Cubic AuInPtSn from first principles

This crystal was built from AgCuNiSn (F-43m; itself made from Ni2CuSn by substitution) by replacing Ni by Pt, then replacing Ag by Au, then replacing Cu by In.

VASP relaxed the cell in PBE, with PBE PAW potentials (In_d, Sn_d, Pt, Au), a 500 eV cutoff, Gaussian smearing of 0.1 eV. That geometry also served for LAK (VASP). A copy was also relaxed with the machine-learned potential MACE-MPA-0.

Computing times, on virtual CPUs of a shared server
Method | k-points | One run
PBE (VASP) | 10×10×10 | 62 s on 1 CPU
LAK (VASP) | 10×10×10 | 8.4 min on 1 CPU
MACE-MPA-0 | n/a | under 1 s on 1 CPU
One run is the wall time to compute the 4-atom cell from scratch, at fixed geometry with those k-points, plus any analysis of its bands, orbitals and charges, which differs between methods.

A machine-learned potential finds that this structure, once disturbed, distorts and gains at least 171 meV per atom. The density of states is a broadened average over interpolated bands, and can be 20% or more from the value at the Fermi level itself. The Fermi velocity is from interpolated bands, which at times puts it 10 to 20% too low.

The crystal is cubic, F-43m (No. 216), with a = 6.872 Å. Its sites are Pt 4d (1/4, 1/4, 3/4); In 4a (0, 0, 0); Au 4c (1/4, 1/4, 1/4); Sn 4b (0, 0, 1/2).

Property | Method and value
Formation energy (eV/atom) | PBE gives −0.137, MACE-MPA-0 gives −0.157
Volume per atom (Å³) | PBE gives 20.28, MACE-MPA-0 gives 20.27
Density of states at E_F (states/eV per atom) | PBE gives 0.51, LAK gives 0.46
Mean Fermi velocity (10⁵ m/s) | PBE gives 8.6, LAK gives 9.6

It has no band gap in PBE.

At 0 K, MACE-MPA-0 finds almost no stiffness against one strain.